Computed properties of CoNiB2 (P4/mmm)

The starting structure is that of NiAl (Pm-3m), with half of the Ni replaced by Co and Al replaced by B in one ordered arrangement.

GPAW relaxed the cell in LDA, with GPAW's LDA PAW data sets, plane waves to 650 eV, Gaussian smearing of 0.1 eV. A copy was also relaxed with the machine-learned potential MACE-MPA-0.

Computing times, on virtual CPUs of a shared Intel Xeon (Granite Rapids) server
Method | k-points | One run
LDA (GPAW) | 17×17×8 | 1.9 min on 2 CPUs
r2SCAN (our DFT code) | 17×17×8 | not given
MACE-MPA-0 | n/a | under 1 s on 1 CPU
One run is the wall time to compute the 4-atom cell from scratch, at fixed geometry with those k-points, plus any analysis of its bands, orbitals and charges, which differs between methods.

A machine-learned potential finds that this structure, once disturbed, distorts and gains at least 276 meV per atom. The density of states is a broadened average over interpolated bands, and can be 20% or more from the value at the Fermi level itself. The properties listed below are for a state with no moment on Co or Ni. The Fermi velocity is from interpolated bands, which at times puts it 10 to 20% too low.

Formation energy (eV/atom): LDA gives −0.096, MACE-MPA-0 gives −0.101
Volume per atom (Å³): LDA gives 7.43, MACE-MPA-0 gives 7.67
Bulk modulus (GPa): MACE-MPA-0 gives 364
Density of states at E_F (states/eV per atom): LDA gives 0.49
Mean Fermi velocity (10⁵ m/s): LDA gives 3.4

It has no band gap in LDA, and the states at the Fermi level are mainly Co d and Ni d.

At 0 K, MACE-MPA-0 finds no imaginary vibration at the zone centre.

The crystal is tetragonal (P4/mmm). Its primitive cell in extended XYZ format, in Å:
4
Lattice="2.4131 0 0 0 2.4131 0 0 0 5.1026" pbc="T T T"
B 1.207 1.207 1.236
B 1.207 1.207 3.867
Co 0 0 0
Ni 0 0 2.551